CuHg2GaTe3S (Cm)

CuHg2GaTe3S was derived from CuHg2GaSe4 (I-4) by rearranging the Cu and Hg atoms into a pattern of space group I-42m, then replacing Se by S, then replacing 75% of the S by Te in an ordered pattern.

Structure relaxed by r2SCAN in the program VASP. Also run on that structure: the hybrid HSE06 (VASP). Relaxed separately: PBEsol (VASP) and the machine-learned potential SevenNet-0.

Computing times, on virtual CPUs of a shared Intel Xeon server
Method | k-points | One run
r2SCAN (VASP) | 7×7×7 | not given
r2SCAN (GPAW) | 7×7×7 | 7.7 min on 8 CPUs
PBEsol (VASP) | 7×7×7 | not given
TM (VASP) | 7×7×7 | not given
HSE06 (VASP) | 4×4×4 | not given
r2SCANh (VASP) | 3×3×3 | not given
SevenNet-0 | n/a | under 1 s on 1 CPU
One run is the wall time to compute the 8-atom cell from scratch, at fixed geometry with those k-points, plus any analysis of its bands, orbitals and charges, which differs between methods. Semilocal runs correct the energies, forces and stresses of r2SCANh (VASP) for a coarse k-mesh, and a single run's time leaves them out.

Spin-orbit coupling is left out of the properties listed below, though the crystal holds Hg and Te. The formation energy's elemental references include the S8 molecule.

Monoclinic, Cm (No. 8), with a = 8.575 Å, b = 8.641 Å, c = 7.521 Å, β = 124.3°
Hg 4b (0.260, 0.237, 0.014)
Ga 2a (0.266, 0, 0.491)
Te 4b (0.363, 0.257, 0.720), 2a (0.888, 0, 0.281)
S 2a (0.388, 0, 0.280)
Cu 2a (0.711, 0, 0.481)

Ga has 1 S at 2.34 and 3 Te at 2.64 to 2.69 Å; Cu has 1 S at 2.29 and 3 Te at 2.59 to 2.68 Å; Hg has 1 S at 2.63 and 3 Te at 2.81 to 2.83 Å.

Property | Method and value
Band gap (eV) | r2SCAN gives 0.07, HSE06 gives 0.54
Formation energy (eV/atom) | r2SCAN gives −0.284, PBEsol gives −0.211, SevenNet-0 gives −0.247
Volume per atom (Å³) | r2SCAN gives 28.77, PBEsol gives 28.07, SevenNet-0 gives 29.82
Bulk modulus (GPa) | SevenNet-0 gives 39

The r2SCAN gap is so narrow that the bands may be crossed or inverted.

At 0 K, SevenNet-0 finds no imaginary vibration in a supercell of 64 atoms. Its r2SCAN energy of mixing from CuHg2GaS4 and CuHg2GaTe4 in the I-42m structure is +20 meV/atom.